Relaxed structures: Cs2O

One point defect at a time was put into Cs2O: O vacancy; Cs vacancy. The perfect cell has 36 atoms. Its lattice was held, and the atoms relaxed.

A neutral O vacancy in Cs2O (R-3m), 36-atom cell, relaxed in PBE:
{"group": "C2/m", "cell": {"a": 19.528, "b": 12.749, "c": 14.722, "beta": 128.92}, "sites": [["Cs", "4i", 0.0974, 0.5, 0.1655], ["Cs", "4i", 0.1006, 0, 0.4184], ["Cs", "4i", 0.1015, 0.5, 0.6678], ["Cs", "4i", 0.1078, 0, 0.9042], ["Cs", "8j", 0.0978, 0.3357, 0.4171], ["Cs", "8j", 0.1007, 0.1678, 0.6643], ["Cs", "8j", 0.1029, 0.1833, 0.1795], ["Cs", "8j", 0.1043, 0.3342, 0.9191], ["O", "2c", 0, 0, 0.5], ["O", "4g", 0, 0.3269, 0], ["O", "4h", 0, 0.3318, 0.5], ["O", "4i", 0.0009, 0.5, 0.7527], ["O", "8j", 0.0032, 0.163, 0.758]]}
